Relaxed structures: InGa5N6

One point defect at a time was put into InGa5N6: N vacancy (site 3 of 4); Ga vacancy (site 2 of 3). The perfect cell has 24 atoms. Its lattice was held, and the atoms relaxed.

A neutral N vacancy (site 3 of 4) in InGa5N6 (R3), 24-atom cell, spin-polarized, relaxed in PBEsol (VASP):
23
Lattice="-5.6146 0 0 2.8073 -4.8624 0 2.8073 -1.6208 10.5348" pbc="T T T"
Ga 2.807 -4.862 0.016
Ga 0 -3.242 0.023
In -2.807 -1.621 0.031
N -1.014 -4.737 0.743
N 1.802 -3.372 0.743
N -0.788 -1.616 0.743
Ga -0.914 -4.834 2.684
Ga 1.836 -3.236 2.684
Ga -0.923 -1.654 2.684
N -2.807 -1.621 3.283
N 0 -3.242 3.364
In 2.807 -4.862 4.947
Ga 0 -3.242 5.344
Ga -2.807 -1.621 5.284
N -0.86 -4.876 5.932
N 1.845 -3.169 5.932
N -0.986 -1.68 5.932
Ga -0.946 -4.88 7.882
Ga 1.892 -3.241 7.882
Ga -0.946 -1.603 7.882
N 0 -3.242 8.433
N 2.807 -4.862 8.574
N -2.807 -1.621 8.58

A neutral Ga vacancy (site 2 of 3) in InGa5N6 (R3), 24-atom cell, spin-polarized, relaxed in PBEsol (VASP):
23
Lattice="-5.6146 0 0 2.8073 -4.8624 0 2.8073 -1.6208 10.5348" pbc="T T T"
Ga 2.807 -4.862 0.048
In -2.807 -1.621 0.026
N -0.996 -4.739 0.686
N 1.795 -3.355 0.686
N -0.799 -1.631 0.686
Ga -0.936 -4.84 2.637
Ga 1.853 -3.253 2.637
Ga -0.916 -1.631 2.637
N 0 -3.242 3.13
N 2.807 -4.862 3.156
N -2.807 -1.621 3.229
Ga -2.807 -1.621 5.182
In 2.807 -4.862 5.259
N -0.873 -5.027 6.027
N 1.983 -3.105 6.027
N -1.11 -1.593 6.027
Ga -0.912 -4.882 7.926
Ga 1.877 -3.211 7.926
Ga -0.965 -1.631 7.926
N 0 -3.242 8.439
N 2.807 -4.862 8.55
N -2.807 -1.621 8.633
Ga 2.807 -4.862 10.529
